Relaxed structures: Ca3Cu2Ni2As4

In Ca3Cu2Ni2As4, one Ca atom in 9 (next to 6 As and 6 Cu) was replaced by Ti, La or Hf. All runs used one cell of 33 atoms, in which the atoms and the lattice relaxed.

Ca3Cu2Ni2As4 (P-3m1), relaxed in HSE06:
{"group": "P-3m1", "cell": {"a": 4.064, "c": 14.745}, "sites": [["As", "2d", "1/3", "2/3", 0.4043], ["As", "2d", "1/3", "2/3", 0.863], ["Ca", "1a", 0, 0, 0], ["Ca", "2c", 0, 0, 0.2777], ["Cu", "2d", "1/3", "2/3", 0.142], ["Ni", "2d", "1/3", "2/3", 0.5562]]}

Ti substituting for Ca (next to 6 As and 6 Cu) in Ca3Cu2Ni2As4 (P-3m1), 1 in 9, spin-polarized, relaxed in r2SCAN:
{"group": "P-31m", "cell": {"a": 6.969, "c": 14.56}, "sites": [["As", "6k", 0, 0.3275, 0.8701], ["As", "6k", 0, 0.3332, 0.4009], ["Ca", "2c", "1/3", "2/3", 0], ["Ca", "2e", 0, 0, 0.2739], ["Ca", "4h", "1/3", "2/3", 0.2747], ["Cu", "6k", 0, 0.3349, 0.1343], ["Ni", "6k", 0, 0.3333, 0.5575], ["Ti", "1a", 0, 0, 0]]}

Ti substituting for Ca (next to 6 As and 6 Cu) in Ca3Cu2Ni2As4 (P-3m1), 1 in 9, spin-polarized, relaxed in PBEsol:
{"group": "P-31m", "cell": {"a": 6.923, "c": 14.322}, "sites": [["As", "6k", 0, 0.3265, 0.8723], ["As", "6k", 0, 0.3335, 0.3998], ["Ca", "2c", "1/3", "2/3", 0], ["Ca", "2e", 0, 0, 0.2741], ["Ca", "4h", "1/3", "2/3", 0.2742], ["Cu", "6k", 0, 0.3347, 0.1335], ["Ni", "6k", 0, 0.3332, 0.5585], ["Ti", "1a", 0, 0, 0]]}

Ti substituting for Ca (next to 6 As and 6 Cu) in Ca3Cu2Ni2As4 (P-3m1), 1 in 9, spin-polarized, relaxed in HSE06:
{"group": "P-31m", "cell": {"a": 7.03, "c": 14.53}, "sites": [["As", "6k", 0, 0.3293, 0.8681], ["As", "6k", 0, 0.3337, 0.4047], ["Ca", "2c", "1/3", "2/3", 0], ["Ca", "2e", 0, 0, 0.2753], ["Ca", "4h", "1/3", "2/3", 0.2744], ["Cu", "6k", 0, 0.3326, 0.1331], ["Ni", "6k", 0, 0.3334, 0.5598], ["Ti", "1a", 0, 0, 0]]}

La substituting for Ca (next to 6 As and 6 Cu) in Ca3Cu2Ni2As4 (P-3m1), 1 in 9, relaxed in r2SCAN:
{"group": "P-31m", "cell": {"a": 7.026, "c": 14.768}, "sites": [["As", "6k", 0, 0.3332, 0.4027], ["As", "6k", 0, 0.3356, 0.8626], ["Ca", "2c", "1/3", "2/3", 0], ["Ca", "2e", 0, 0, 0.2809], ["Ca", "4h", "1/3", "2/3", 0.2806], ["Cu", "6k", 0, 0.3328, 0.1452], ["La", "1a", 0, 0, 0], ["Ni", "6k", 0, 0.3336, 0.5569]]}

La substituting for Ca (next to 6 As and 6 Cu) in Ca3Cu2Ni2As4 (P-3m1), 1 in 9, relaxed in PBEsol:
{"group": "P-31m", "cell": {"a": 6.976, "c": 14.591}, "sites": [["As", "6k", 0, 0.3331, 0.402], ["As", "6k", 0, 0.3356, 0.8629], ["Ca", "2c", "1/3", "2/3", 0], ["Ca", "2e", 0, 0, 0.2803], ["Ca", "4h", "1/3", "2/3", 0.28], ["Cu", "6k", 0, 0.3326, 0.1459], ["La", "1a", 0, 0, 0], ["Ni", "6k", 0, 0.3336, 0.5576]]}

La substituting for Ca (next to 6 As and 6 Cu) in Ca3Cu2Ni2As4 (P-3m1), 1 in 9, relaxed in HSE06:
{"group": "P-31m", "cell": {"a": 7.074, "c": 14.685}, "sites": [["As", "6k", 0, 0.3331, 0.404], ["As", "6k", 0, 0.3347, 0.8631], ["Ca", "2c", "1/3", "2/3", 0], ["Ca", "2e", 0, 0, 0.2819], ["Ca", "4h", "1/3", "2/3", 0.2816], ["Cu", "6k", 0, 0.3335, 0.1457], ["La", "1a", 0, 0, 0], ["Ni", "6k", 0, 0.3336, 0.5563]]}

Hf substituting for Ca (next to 6 As and 6 Cu) in Ca3Cu2Ni2As4 (P-3m1), 1 in 9, relaxed in r2SCAN:
{"group": "P-31m", "cell": {"a": 6.977, "c": 14.506}, "sites": [["As", "6k", 0, 0.3285, 0.8714], ["As", "6k", 0, 0.3339, 0.4007], ["Ca", "2c", "1/3", "2/3", 0], ["Ca", "2e", 0, 0, 0.278], ["Ca", "4h", "1/3", "2/3", 0.2772], ["Cu", "6k", 0, 0.3325, 0.1338], ["Hf", "1a", 0, 0, 0], ["Ni", "6k", 0, 0.333, 0.5582]]}

Hf substituting for Ca (next to 6 As and 6 Cu) in Ca3Cu2Ni2As4 (P-3m1), 1 in 9, relaxed in PBEsol:
{"group": "P-31m", "cell": {"a": 6.932, "c": 14.324}, "sites": [["As", "6k", 0, 0.3284, 0.8718], ["As", "6k", 0, 0.3339, 0.3998], ["Ca", "2c", "1/3", "2/3", 0], ["Ca", "2e", 0, 0, 0.2768], ["Ca", "4h", "1/3", "2/3", 0.2761], ["Cu", "6k", 0, 0.3331, 0.1346], ["Hf", "1a", 0, 0, 0], ["Ni", "6k", 0, 0.333, 0.5588]]}

Hf substituting for Ca (next to 6 As and 6 Cu) in Ca3Cu2Ni2As4 (P-3m1), 1 in 9, relaxed in HSE06:
{"group": "P-31m", "cell": {"a": 7.037, "c": 14.351}, "sites": [["As", "6k", 0, 0.3254, 0.8733], ["As", "6k", 0, 0.3335, 0.4014], ["Ca", "2c", "1/3", "2/3", 0], ["Ca", "2e", 0, 0, 0.2796], ["Ca", "4h", "1/3", "2/3", 0.2795], ["Cu", "6k", 0, 0.3353, 0.1368], ["Hf", "1a", 0, 0, 0], ["Ni", "6k", 0, 0.3332, 0.5576]]}
